Crystal record: Y3NiIn3Sn2 (P-62m)

The starting structure is a calculated one from the Alexandria database (agm002297331).

The geometry is from r2SCAN (VASP, 450 eV cutoff) under symmetry constraints. Single-point runs followed with the hybrid HSE06 (VASP). Values from PBEsol (VASP) and the machine-learned potential SevenNet-0 follow a separate relaxation.

Computing times, on virtual CPUs of a shared Intel Xeon server
Method | k-points | One run
r2SCAN (VASP) | 5×5×7 | not given
r2SCAN (GPAW) | 5×5×7 | 12 min on 8 CPUs
PBEsol (VASP) | 5×5×7 | not given
mBEEF (VASP) | 5×5×7 | not given
HSE06 (VASP) | 6×6×8 | not given
SevenNet-0 | n/a | under 1 s on 1 CPU
PBEsol+DMFT (w2dynamics) | 8×6×6 | not given
One run is the wall time to compute the 9-atom cell from scratch, at fixed geometry with those k-points, plus any analysis of its bands, orbitals and charges, which differs between methods. HSE06 (VASP) takes its exact exchange from every second k-point along each axis. DMFT's k-points and times are for primitive cells, which can have fewer atoms, and one run covers its bands and all the iterations of its loop.

The properties listed below are for a state with no moment on Ni. HSE06 tends to make a metal's bands too wide and its moments too large, so a GGA is often nearer to measurement. The density of states is a broadened average over interpolated bands, and can be 20% or more from the value at the Fermi level itself.

Property | r2SCAN | HSE06 | PBEsol | SevenNet-0
Formation energy (eV/atom) | −0.653 | n/a | −0.622 | −0.578
Volume per atom (Å³) | 23.83 | n/a | 23.04 | 24.30
Bulk modulus (GPa) | n/a | n/a | n/a | 57
Density of states at E_F (states/eV per atom) | 0.54 | 0.41 | 0.57 | n/a
Highest phonon at Γ (cm⁻¹) | n/a | n/a | 184 | 133

It has no band gap in r2SCAN, and the states at the Fermi level are mainly Y d and Ni d. It has none in HSE06 either. Dynamical mean-field theory (PBEsol+DMFT in w2dynamics; U = 8.5 eV and J = 0.93 eV on Ni d) describes the paramagnet at 600 K. Such results depend on U and J. The paramagnet is a Fermi liquid. It has a mass enhancement of 1.1 and no large unscreened d moment.

At 0 K, PBEsol finds no imaginary vibration at the zone centre.

The crystal is hexagonal (P-62m). Its primitive cell in POSCAR format:
Y3NiIn3Sn2
1.0
7.566 0 0
-3.783 6.5524 0
0 0 4.3269
Ni Y In Sn
1 3 3 2
Direct
0 0 0
0.3845 0 0
0.6155 0.6155 0
0 0.3845 0
0.7695 0 0.5
0.2305 0.2305 0.5
0 0.7695 0.5
0.3333 0.6667 0.5
0.6667 0.3333 0.5